Relaxed structures: TaNbN2

Hydrostatic pressure was applied to TaNbN2. The atoms and the lattice relaxed at each pressure.

TaNbN2 (P3m1), at 20 GPa, relaxed in r2SCAN (VASP):
{"group": "P3m1", "cell": {"a": 3.055, "c": 18.036}, "sites": [["N", "1a", 0, 0, 0.2846], ["N", "1a", 0, 0, 0.6181], ["N", "1a", 0, 0, 0.9517], ["N", "1c", "2/3", "1/3", 0.1171], ["N", "1c", "2/3", "1/3", 0.451], ["N", "1c", "2/3", "1/3", 0.7845], ["Nb", "1a", 0, 0, 0.1771], ["Nb", "1a", 0, 0, 0.8437], ["Nb", "1c", "2/3", "1/3", 0.6775], ["Ta", "1a", 0, 0, 0.5111], ["Ta", "1c", "2/3", "1/3", 0.01], ["Ta", "1c", "2/3", "1/3", 0.3436]]}

TaNbN2 (P3m1), at 20 GPa, relaxed in PBEsol (VASP):
{"group": "P3m1", "cell": {"a": 3.035, "c": 17.959}, "sites": [["N", "1a", 0, 0, 0.2845], ["N", "1a", 0, 0, 0.6185], ["N", "1a", 0, 0, 0.9514], ["N", "1c", "2/3", "1/3", 0.1175], ["N", "1c", "2/3", "1/3", 0.4513], ["N", "1c", "2/3", "1/3", 0.7848], ["Nb", "1a", 0, 0, 0.1768], ["Nb", "1a", 0, 0, 0.8433], ["Nb", "1c", "2/3", "1/3", 0.6775], ["Ta", "1a", 0, 0, 0.511], ["Ta", "1c", "2/3", "1/3", 0.01], ["Ta", "1c", "2/3", "1/3", 0.3434]]}
